Hexagonal NbAlN2 from first principles

NbAlN2 was built from TaRuN2 (P-6; itself made from TaN by substitution) by replacing Ta by Nb, then replacing Ru by Al.

PBEsol: plane-wave DFT (Quantum ESPRESSO), gave the structure
SevenNet-l3i5: machine-learned potential, relaxed for itself

Computing times, on virtual CPUs of a shared server
Method | k-points | One run
PBEsol (Quantum ESPRESSO) | 7×7×6 | 71 s on 6 CPUs
SevenNet-l3i5 | n/a | 1.1 s on 1 CPU
One run is the wall time to compute the 12-atom cell from scratch, at fixed geometry with those k-points, plus any analysis of its bands, orbitals and charges, which differs between methods.

The density of states is a broadened average over interpolated bands, and can be 20% or more from the value at the Fermi level itself.

data_NbAlN2
_symmetry_space_group_name_H-M 'P-6'
_symmetry_Int_Tables_number 174
_cell_length_a 5.034
_cell_length_b 5.034
_cell_length_c 5.779
_cell_angle_alpha 90
_cell_angle_beta 90
_cell_angle_gamma 120
loop_
_atom_site_label
_atom_site_fract_x
_atom_site_fract_y
_atom_site_fract_z
N1 0.0034 0.3725 0.233
Al1 0 0 0.2813
Al2 0.3333 0.6667 0
Nb1 0.6667 0.3333 0
Nb2 0.3333 0.6667 0.5
Nb3 0.6667 0.3333 0.5

At 0 K, SevenNet-l3i5 finds no imaginary vibration in a supercell of 48 atoms.

Property | PBEsol | SevenNet-l3i5
Formation energy (eV/atom) | −0.988 | −0.817
Volume per atom (Å³) | 10.57 | 10.96
Bulk modulus (GPa) | n/a | 220
Density of states within 0.4 eV of E_F (states/eV per atom) | 0.22 | n/a

It has no band gap in PBEsol, and the states at the Fermi level are mainly Nb d and N p.